Relaxed structures: In2Al4PSb5

One point defect at a time was put into In2Al4PSb5: P-on-Al antisite (site 1 of 4); In vacancy (next to 1 P and 3 Sb); Sb vacancy (site 1 of 5). The perfect cell has 24 atoms. Its lattice was held, and the atoms relaxed.

In2Al4PSb5 (P1), relaxed in r2SCAN:
24
Lattice="-2.5321 -4.3825 7.1589 -2.532 4.3821 7.1587 -11.3498 -2.1912 0.0157" pbc="T T T"
Al -11.285 -2.192 0.066
Sb -8.79 -2.19 0.966
Al -12.588 0 3.59
Al -8.686 -2.19 3.659
In -5.196 -0.001 3.671
P -6.419 -2.192 4.428
Sb -10.034 0.001 4.467
Sb -2.474 -0.001 4.53
In -6.338 -2.192 6.995
In -6.338 2.19 6.995
Al -10.164 -4.381 7.133
Al -10.164 0.001 7.133
Al -13.818 -2.192 7.224
Sb -7.694 -4.383 8.022
Sb -7.694 -0.001 8.022
Sb -11.322 -2.19 8.125
Sb -3.729 -2.192 8.055
Sb -3.729 2.19 8.055
Al -15.12 -0.001 10.749
Al -11.218 -2.19 10.818
In -7.728 -0.001 10.83
P -8.951 -2.192 11.587
Sb -12.566 0.001 11.626
Sb -5.006 -0.001 11.689

A neutral P-on-Al antisite (site 1 of 4) in In2Al4PSb5 (P1), 24-atom cell, relaxed in r2SCAN:
24
Lattice="-2.5321 -4.3825 7.1589 -2.532 4.3821 7.1587 -11.3498 -2.1912 0.0157" pbc="T T T"
P -11.315 -2.179 0.049
Sb -8.822 -2.197 0.954
Al -12.569 -4.371 3.604
Al -12.575 -0.009 3.6
Al -8.696 -2.193 3.666
In -5.206 -0.005 3.677
P -6.427 -2.192 4.426
Sb -10.029 0.002 4.462
Sb -2.474 0 4.523
In -6.361 -2.192 6.996
In -6.316 2.192 6.999
Al -10.172 -4.387 7.126
Al -10.178 -0.006 7.12
Al -13.783 -2.194 7.212
Sb -7.7 -4.401 8.029
Sb -7.706 0.016 8.029
Sb -11.304 -2.197 8.132
Sb -3.748 -2.129 8.083
Sb -3.705 2.154 8.08
Al -11.203 -2.194 10.826
In -7.742 0.001 10.839
P -8.94 -2.194 11.595
Sb -12.556 -0.006 11.626
Sb -4.992 0 11.622

A neutral P-on-Al antisite (site 1 of 4) in In2Al4PSb5 (P1), 24-atom cell, relaxed in PBEsol:
24
Lattice="-2.5155 -4.3675 7.1274 -2.5151 4.3676 7.1277 -11.296 -2.1843 0.008" pbc="T T T"
P -11.294 -2.171 0.031
Sb -8.82 -2.189 0.928
Al -12.502 -4.351 3.586
Al -8.648 -2.185 3.635
Al -12.505 -0.015 3.58
In -5.18 -0.006 3.66
P -6.384 -2.185 4.397
Sb -9.969 0.002 4.432
Sb -2.462 0.001 4.507
In -6.347 -2.186 6.956
In -6.272 2.187 6.968
Al -10.131 -4.376 7.082
Al -10.131 -0.002 7.08
Al -13.7 -2.191 7.179
Sb -7.666 -4.394 7.992
Sb -3.734 -2.128 8.042
Sb -7.664 0.025 7.999
Sb -3.674 2.15 8.045
Sb -11.231 -2.189 8.101
Al -11.129 -2.186 10.783
In -7.694 0 10.796
P -8.87 -2.187 11.547
Sb -12.48 -0.004 11.564
Sb -4.955 0.001 11.586

A neutral In vacancy (next to 1 P and 3 Sb) in In2Al4PSb5 (P1), 24-atom cell, relaxed in r2SCAN:
23
Lattice="-2.5321 -4.3825 7.1589 -2.532 4.3821 7.1587 -11.3498 -2.1912 0.0157" pbc="T T T"
Al -11.298 -2.157 0.072
Sb -8.69 -2.166 0.915
Al -12.615 -4.386 3.623
Al -8.641 -2.189 3.633
Al -12.619 -0.011 3.63
In -5.26 -0.009 3.615
P -6.428 -2.184 4.421
Sb -10.04 -0.024 4.475
Sb -2.532 -0.009 4.542
Al -10.019 -4.31 7.147
In -6.429 2.206 7.054
Al -10.071 -0.068 7.167
Al -2.582 -0.052 7.216
Sb -7.472 -3.924 7.937
Sb -7.518 -0.41 7.947
Sb -11.371 -2.218 8.133
Sb -3.86 -2.225 8.102
Sb -3.742 2.2 8.077
Al -11.239 -2.196 10.841
In -7.796 0.014 10.793
P -8.981 -2.192 11.619
Sb -12.57 0.021 11.617
Sb -5.055 -0.006 11.693

A neutral In vacancy (next to 1 P and 3 Sb) in In2Al4PSb5 (P1), 24-atom cell, relaxed in PBEsol:
23
Lattice="-2.5155 -4.3675 7.1274 -2.5151 4.3676 7.1277 -11.296 -2.1843 0.008" pbc="T T T"
Al -11.246 -2.128 0.083
Sb -8.626 -2.145 0.909
Al -12.56 -4.38 3.61
Al -8.58 -2.18 3.621
In -5.237 -0.014 3.57
Al -1.274 2.167 3.589
Sb -9.999 -0.029 4.444
P -6.383 -2.171 4.461
Sb -2.529 -0.015 4.526
In -6.396 2.203 7.02
Al -9.915 -4.287 7.113
Al -10.014 -0.074 7.134
Al -2.598 -0.092 7.194
Sb -7.346 -3.814 7.873
Sb -7.447 -0.451 7.89
Sb -3.968 -2.239 8.044
Sb -3.715 2.189 8.045
Sb -11.317 -2.224 8.089
In -7.762 0.027 10.726
Al -11.176 -2.193 10.789
P -8.919 -2.182 11.559
Sb -12.497 0.023 11.557
Sb -5.038 -0.014 11.652

A neutral Sb vacancy (site 1 of 5) in In2Al4PSb5 (P1), 24-atom cell, relaxed in r2SCAN:
23
Lattice="-2.5321 -4.3825 7.1589 -2.532 4.3821 7.1587 -11.3498 -2.1912 0.0157" pbc="T T T"
Al -8.721 -2.191 3.624
In -5.319 0.051 3.605
Al -12.623 -4.399 3.92
P -6.465 -2.176 4.407
Sb -10.037 0.002 4.47
Sb -2.554 0.05 4.506
In -6.549 -2.088 7.004
Al -13.649 -2.516 7.136
Al -10.079 0.069 7.143
In -5.52 2.482 7.09
Al -10.206 -4.514 7.182
Al -2.859 4.141 7.195
Sb -7.521 0.362 7.89
Sb -7.635 -4.483 7.965
Sb -3.858 -2.252 8.035
Sb -11.573 2.085 8.091
Sb -11.215 -2.195 8.157
Al -15.102 -4.358 10.734
In -7.805 0.023 10.662
Al -11.166 -2.203 10.883
P -8.902 -2.124 11.659
Sb -12.56 -0.017 11.658
Sb -5.109 -0.046 11.67

A neutral Sb vacancy (site 1 of 5) in In2Al4PSb5 (P1), 24-atom cell, relaxed in PBEsol:
23
Lattice="-2.5155 -4.3675 7.1274 -2.5151 4.3676 7.1277 -11.296 -2.1843 0.008" pbc="T T T"
Al -8.674 -2.191 3.608
In -5.295 0.059 3.604
Al -12.581 -4.388 3.745
P -6.421 -2.173 4.389
Sb -9.987 -0.001 4.437
Sb -2.54 0.045 4.482
In -6.531 -2.069 6.971
Al -10.181 -4.519 7.129
Al -13.572 -2.481 7.114
Al -10.016 0.069 7.103
In -5.45 2.502 7.132
Al -2.851 4.109 7.147
Sb -7.609 -4.463 7.933
Sb -7.463 0.393 7.859
Sb -3.842 -2.255 7.982
Sb -11.121 -2.192 8.135
Sb -11.534 2.058 8.052
In -7.765 0.009 10.623
Al -15.033 -4.347 10.667
Al -11.088 -2.194 10.862
Sb -12.513 -0.019 11.583
Sb -5.078 -0.042 11.604
P -8.831 -2.118 11.673
